Relaxed structures: W2GeSi3

One point defect at a time was put into W2GeSi3: Ge-on-Si antisite (next to 3 Ge, 2 Si and 5 W); Si vacancy (next to 5 Si and 5 W). The perfect cell has 36 atoms. Its lattice was held, and the atoms relaxed.

W2GeSi3 (Amm2), relaxed in PBE (Quantum ESPRESSO):
{"group": "Amm2", "cell": {"a": 4.606, "b": 4.61, "c": 7.97}, "sites": [["Ge", "2a", 0, 0, 0.6667], ["Si", "2a", 0, 0, 0.3351], ["Si", "2b", 0.5, 0, 0.1641], ["Si", "2b", 0.5, 0, 0.8376], ["W", "2a", 0, 0, 0.0008], ["W", "2b", 0.5, 0, 0.4956]]}

A neutral Ge-on-Si antisite (next to 3 Ge, 2 Si and 5 W) in W2GeSi3 (Amm2), 36-atom cell, relaxed in PBE (Quantum ESPRESSO):
{"group": "Imm2", "cell": {"a": 9.212, "b": 13.83, "c": 7.97}, "sites": [["Ge", "2a", 0, 0, 0.3325], ["Ge", "2a", 0, 0, 0.6671], ["Ge", "2b", 0, 0.5, 0.8326], ["Ge", "4d", 0, 0.1684, 0.8346], ["Ge", "4d", 0, 0.3334, 0.3328], ["Si", "2b", 0, 0.5, 0.1646], ["Si", "4c", 0.2471, 0.5, 0.3375], ["Si", "4c", 0.2497, 0, 0.163], ["Si", "4d", 0, 0.1668, 0.1651], ["Si", "4d", 0, 0.3337, 0.6647], ["Si", "8e", 0.2499, 0.1666, 0.662], ["Si", "8e", 0.25, 0.3332, 0.8355], ["W", "2a", 0, 0, 0.0024], ["W", "2b", 0, 0.5, 0.4994], ["W", "4c", 0.2478, 0.5, 0.0029], ["W", "4d", 0, 0.1682, 0.498], ["W", "4d", 0, 0.3336, 0.9991], ["W", "8e", 0.25, 0.1666, 0.0041]]}

A neutral Si vacancy (next to 5 Si and 5 W) in W2GeSi3 (Amm2), 36-atom cell, relaxed in PBE (Quantum ESPRESSO):
{"group": "Imm2", "cell": {"a": 9.212, "b": 13.83, "c": 7.97}, "sites": [["Ge", "4c", 0.2499, 0.5, 0.0825], ["Ge", "8e", 0.2456, 0.3365, 0.5836], ["Si", "2a", 0, 0, 0.0833], ["Si", "2a", 0, 0, 0.413], ["Si", "2b", 0, 0.5, 0.8931], ["Si", "4c", 0.2357, 0.5, 0.4192], ["Si", "4d", 0, 0.1668, 0.9145], ["Si", "4d", 0, 0.1668, 0.5846], ["Si", "4d", 0, 0.3337, 0.0847], ["Si", "4d", 0, 0.342, 0.4165], ["Si", "8e", 0.25, 0.1673, 0.4163], ["W", "2a", 0, 0, 0.7543], ["W", "2b", 0, 0.5, 0.2411], ["W", "4c", 0.2421, 0, 0.2527], ["W", "4d", 0, 0.168, 0.2545], ["W", "4d", 0, 0.3286, 0.7575], ["W", "8e", 0.2492, 0.1674, 0.7491]]}
